Monoclinic CeYCo4Si4 from first principles

The starting structure is that of CeCo2Si2 (I4/mmm), with half of the Ce replaced by Y in one ordered arrangement.

How was it computed?
Structure relaxed by LDA in the program GPAW. Also run on that structure: rVV10 (VASP) and all-electron PBE (FLEUR). Relaxed separately: the machine-learned potential PET-OMat-S.

Computing times, on virtual CPUs of a shared server
Method | k-points | One run
LDA (GPAW) | 9×9×5 | 3.9 min on 8 CPUs
PET-OMat-S | n/a | under 1 s on 1 CPU
One run is the wall time to compute the 10-atom cell from scratch, at fixed geometry with those k-points, plus any analysis of its bands, orbitals and charges, which differs between methods.

The density of states is a broadened average over interpolated bands, and can be 20% or more from the value at the Fermi level itself. The orbitals' densities at the program's own Fermi level add up to more than the LDA density of states. Two such values in three are over 10% too low, and some by half. The properties listed below are for a state with no moment on Co.

What does the calculation predict?
Property | Method and value
Formation energy (eV/atom) | LDA gives −0.878, PET-OMat-S gives −0.798
Volume per atom (Å³) | LDA gives 14.15, PET-OMat-S gives 14.90
Bulk modulus (GPa) | PET-OMat-S gives 139
Density of states at E_F (states/eV per atom) | LDA gives 0.86, rVV10 gives 0.79, PBE gives 0.78

It has no band gap in LDA, and the states at the Fermi level are mainly Co d and Ce f.

What is known of its stability?
At 0 K, PET-OMat-S finds no imaginary vibration in a supercell of 80 atoms.

Where are the atoms?
The crystal is monoclinic (C2/m). Its primitive cell in POSCAR format:
CeYCo4Si4
1.0
5.5243 0.0018 0.0022
4.1902 3.6 0.0022
-2.6675 -0.989 7.1185
Si Co Y Ce
4 4 1 1
Direct
0.3702 0.3702 0.6867
0.6292 0.6292 0.8161
0.3708 0.3708 0.1839
0.6298 0.6298 0.3133
0.7498 0.7498 0.6253
0.2491 0.2491 0.8749
0.7509 0.7509 0.1251
0.2502 0.2502 0.3747
0 0 0
0 0 0.5